Relaxed structures: InGa3NAs3

In InGa3NAs3, a fraction x of the Ga atoms was replaced by Al. Every composition used one cell of 16 atoms with 6 of these sites, and the atoms and the lattice relaxed.

InAl3NAs3 (Pmm2), relaxed in PBE (VASP):
{"group": "Pmm2", "cell": {"a": 3.962, "b": 7.789, "c": 5.475}, "sites": [["Al", "1c", 0.5, 0, 0.4802], ["Al", "2g", 0, 0.2901, 0.972], ["As", "1a", 0, 0, 0.7467], ["As", "2h", 0.5, 0.2581, 0.2338], ["In", "1d", 0.5, 0.5, 0.5687], ["N", "1b", 0, 0.5, 0.7928]]}
